BiSc3Se2Te4 (R3m)

This crystal was built from BiSb3Se2Te4 (R3m; itself made from BiSb3Te6 by substitution) by replacing Sb by Sc.

rev-vdW-DF2: plane-wave DFT (VASP), gave the structure

Computing times, on virtual CPUs of a shared server
Method | k-points | One run
rev-vdW-DF2 (VASP) | 9×9×9 | 3.6 min on 16 CPUs
One run is the wall time to compute the 10-atom cell from scratch, at fixed geometry with those k-points, plus any analysis of its bands, orbitals and charges, which differs between methods.

Spin-orbit coupling is left out of the properties listed below, though the crystal holds Bi and Te.

Property | rev-vdW-DF2
Band gap (eV) | 0.35
Formation energy (eV/atom) | −1.077
Volume per atom (Å³) | 28.88

In rev-vdW-DF2 the gap is indirect; the valence edge is mainly Te p and Sc d; the conduction edge is mainly Sc d.

The crystal is trigonal (R3m). Its primitive cell in POSCAR format:
BiSc3Se2Te4
1.0
-4.085 0 0
2.0425 -3.5377 0
0 2.3585 19.986
Se Sc Te Bi
2 3 4 1
Direct
0.6128 0.2256 0.8384
0.4962 0.9924 0.4886
0.6974 0.3949 0.0923
0.3 0.6 0.9
0.8029 0.6058 0.4087
0.1095 0.2191 0.3286
0.895 0.7901 0.6851
0.39 0.7801 0.1701
0.9986 0.9972 0.9958
0.1974 0.3949 0.5923

Bi has 3 Se at 3.14 and 3 Te at 3.00 Å.